Relaxed structures: CdZnSe2

In CdZnSe2, every Zn atom was replaced by Mg or Hg. Each began in the structure of CdZnSe2, and the atoms and the lattice relaxed within its symmetry.

CdZnSe2 (P3m1), relaxed in LDA (SIESTA):
{"group": "P3m1", "cell": {"a": 4.079, "c": 26.891}, "sites": [["Cd", "1a", 0, 0, 0.6328], ["Cd", "1c", "2/3", "1/3", 0.2493], ["Cd", "1c", "2/3", "1/3", 0.4993], ["Cd", "1c", "2/3", "1/3", 0.9995], ["Se", "1a", 0, 0, 0.2118], ["Se", "1a", 0, 0, 0.4617], ["Se", "1a", 0, 0, 0.7293], ["Se", "1a", 0, 0, 0.962], ["Se", "1c", "2/3", "1/3", 0.0958], ["Se", "1c", "2/3", "1/3", 0.3457], ["Se", "1c", "2/3", "1/3", 0.5952], ["Se", "1c", "2/3", "1/3", 0.8458], ["Zn", "1a", 0, 0, 0.122], ["Zn", "1a", 0, 0, 0.3718], ["Zn", "1a", 0, 0, 0.8724], ["Zn", "1c", "2/3", "1/3", 0.7556]]}

CdMgSe2 (P3m1), relaxed in r2SCAN (VASP):
{"group": "P3m1", "cell": {"a": 4.28, "c": 27.797}, "sites": [["Cd", "1a", 0, 0, 0.6286], ["Cd", "1c", "2/3", "1/3", 0.2496], ["Cd", "1c", "2/3", "1/3", 0.4993], ["Cd", "1c", "2/3", "1/3", 0.9996], ["Mg", "1a", 0, 0, 0.1229], ["Mg", "1a", 0, 0, 0.3729], ["Mg", "1a", 0, 0, 0.873], ["Mg", "1c", "2/3", "1/3", 0.7523], ["Se", "1a", 0, 0, 0.2156], ["Se", "1a", 0, 0, 0.4656], ["Se", "1a", 0, 0, 0.7244], ["Se", "1a", 0, 0, 0.9657], ["Se", "1c", "2/3", "1/3", 0.0953], ["Se", "1c", "2/3", "1/3", 0.3453], ["Se", "1c", "2/3", "1/3", 0.5949], ["Se", "1c", "2/3", "1/3", 0.8449]]}

CdMgSe2 (P3m1), relaxed in PBEsol (Quantum ESPRESSO):
{"group": "P3m1", "cell": {"a": 4.266, "c": 27.617}, "sites": [["Cd", "1a", 0, 0, 0.6279], ["Cd", "1c", "2/3", "1/3", 0.2496], ["Cd", "1c", "2/3", "1/3", 0.4994], ["Cd", "1c", "2/3", "1/3", 0.9997], ["Mg", "1a", 0, 0, 0.123], ["Mg", "1a", 0, 0, 0.373], ["Mg", "1a", 0, 0, 0.8731], ["Mg", "1c", "2/3", "1/3", 0.7516], ["Se", "1a", 0, 0, 0.2164], ["Se", "1a", 0, 0, 0.4664], ["Se", "1a", 0, 0, 0.7235], ["Se", "1a", 0, 0, 0.9665], ["Se", "1c", "2/3", "1/3", 0.0952], ["Se", "1c", "2/3", "1/3", 0.3451], ["Se", "1c", "2/3", "1/3", 0.5949], ["Se", "1c", "2/3", "1/3", 0.8448]]}

CdMgSe2 (P3m1), relaxed in LDA (SIESTA):
{"group": "P3m1", "cell": {"a": 4.223, "c": 27.314}, "sites": [["Cd", "1a", 0, 0, 0.6266], ["Cd", "1c", "2/3", "1/3", 0.2498], ["Cd", "1c", "2/3", "1/3", 0.499], ["Cd", "1c", "2/3", "1/3", 0.9998], ["Mg", "1a", 0, 0, 0.1236], ["Mg", "1a", 0, 0, 0.3735], ["Mg", "1a", 0, 0, 0.8736], ["Mg", "1c", "2/3", "1/3", 0.751], ["Se", "1a", 0, 0, 0.2172], ["Se", "1a", 0, 0, 0.4671], ["Se", "1a", 0, 0, 0.7221], ["Se", "1a", 0, 0, 0.9672], ["Se", "1c", "2/3", "1/3", 0.0953], ["Se", "1c", "2/3", "1/3", 0.3452], ["Se", "1c", "2/3", "1/3", 0.5942], ["Se", "1c", "2/3", "1/3", 0.8447]]}

CdHgSe2 (P3m1), relaxed in r2SCAN (VASP):
{"group": "P3m1", "cell": {"a": 4.362, "c": 28.471}, "sites": [["Cd", "1a", 0, 0, 0.6238], ["Cd", "1c", "2/3", "1/3", 0.2498], ["Cd", "1c", "2/3", "1/3", 0.4998], ["Cd", "1c", "2/3", "1/3", 0.9998], ["Hg", "1a", 0, 0, 0.1255], ["Hg", "1a", 0, 0, 0.3754], ["Hg", "1a", 0, 0, 0.8754], ["Hg", "1c", "2/3", "1/3", 0.7493], ["Se", "1a", 0, 0, 0.2198], ["Se", "1a", 0, 0, 0.4697], ["Se", "1a", 0, 0, 0.7176], ["Se", "1a", 0, 0, 0.9698], ["Se", "1c", "2/3", "1/3", 0.0936], ["Se", "1c", "2/3", "1/3", 0.3436], ["Se", "1c", "2/3", "1/3", 0.5936], ["Se", "1c", "2/3", "1/3", 0.8436]]}

CdHgSe2 (P3m1), relaxed in PBEsol (Quantum ESPRESSO):
{"group": "P3m1", "cell": {"a": 4.327, "c": 28.236}, "sites": [["Cd", "1a", 0, 0, 0.6239], ["Cd", "1c", "2/3", "1/3", 0.2499], ["Cd", "1c", "2/3", "1/3", 0.4999], ["Cd", "1c", "2/3", "1/3", 0.9999], ["Hg", "1a", 0, 0, 0.1255], ["Hg", "1a", 0, 0, 0.3754], ["Hg", "1a", 0, 0, 0.8753], ["Hg", "1c", "2/3", "1/3", 0.7492], ["Se", "1a", 0, 0, 0.2197], ["Se", "1a", 0, 0, 0.4696], ["Se", "1a", 0, 0, 0.7178], ["Se", "1a", 0, 0, 0.9696], ["Se", "1c", "2/3", "1/3", 0.0937], ["Se", "1c", "2/3", "1/3", 0.3437], ["Se", "1c", "2/3", "1/3", 0.5937], ["Se", "1c", "2/3", "1/3", 0.8435]]}

CdHgSe2 (P3m1), relaxed in LDA (SIESTA):
{"group": "P3m1", "cell": {"a": 4.29, "c": 27.391}, "sites": [["Cd", "1a", 0, 0, 0.6237], ["Cd", "1c", "2/3", "1/3", 0.2497], ["Cd", "1c", "2/3", "1/3", 0.5002], ["Cd", "1c", "2/3", "1/3", 0.9994], ["Hg", "1a", 0, 0, 0.1239], ["Hg", "1a", 0, 0, 0.374], ["Hg", "1a", 0, 0, 0.8739], ["Hg", "1c", "2/3", "1/3", 0.7473], ["Se", "1a", 0, 0, 0.2201], ["Se", "1a", 0, 0, 0.4702], ["Se", "1a", 0, 0, 0.7191], ["Se", "1a", 0, 0, 0.9699], ["Se", "1c", "2/3", "1/3", 0.0946], ["Se", "1c", "2/3", "1/3", 0.3449], ["Se", "1c", "2/3", "1/3", 0.5953], ["Se", "1c", "2/3", "1/3", 0.8438]]}
